Relaxed structures: Ag4Se3

In Ag4Se3, every Se atom was replaced by S or Te. Each began in the structure of Ag4Se3, and the atoms and the lattice relaxed within its symmetry.

Ag4S3 (R-3m), held on the lattice of Ag4Se3, relaxed in PBEsol:
{"group": "R-3m", "cell": {"a": 4.027, "c": 29.989}, "sites": [["Ag", "6c", 0, 0, 0.1205], ["Ag", "6c", 0, 0, 0.362], ["S", "3b", 0, 0, 0.5], ["S", "6c", 0, 0, 0.2667]]}
